Tetragonal Hf2Ir2Zn from first principles

This crystal was derived from Hf2Co2Zn (P4/mbm) by replacing Co by Ir.

The geometry is from r2SCAN (VASP, 450 eV cutoff) under symmetry constraints. Values from PBEsol (VASP) and the machine-learned potential PET-OMat-S follow a separate relaxation.

Computing times, on virtual CPUs of a shared Intel Xeon server
Method | k-points | One run
r2SCAN (VASP) | 5×5×11 | not given
r2SCAN (GPAW) | 5×5×11 | 18 min on 8 CPUs
PBEsol (VASP) | 5×5×11 | not given
MS0 (VASP) | 5×5×11 | not given
PET-OMat-S | n/a | under 1 s on 1 CPU
One run is the wall time to compute the 10-atom cell from scratch, at fixed geometry with those k-points, plus any analysis of its bands, orbitals and charges, which differs between methods.

A machine-learned potential finds that this structure, once disturbed, distorts and gains at least 48 meV per atom. The density of states is a broadened average over interpolated bands, and can be 20% or more from the value at the Fermi level itself.

Tetragonal, P4/mbm (No. 127), with a = 7.592 Å, c = 3.111 Å
Ir 4h (0.139, 0.361, 1/2)
Zn 2b (0, 0, 1/2)
Hf 4g (0.341, 0.159, 0)

Property | r2SCAN | PBEsol | PET-OMat-S
Formation energy (eV/atom) | −0.749 | −0.638 | −0.667
Volume per atom (Å³) | 17.93 | 17.60 | 18.34
Density of states at E_F (states/eV per atom) | 0.61 | 0.71 | n/a

It has no band gap in r2SCAN, and the states at the Fermi level are mainly Hf d and Ir d.

At 0 K, PET-OMat-S finds it unstable against strain.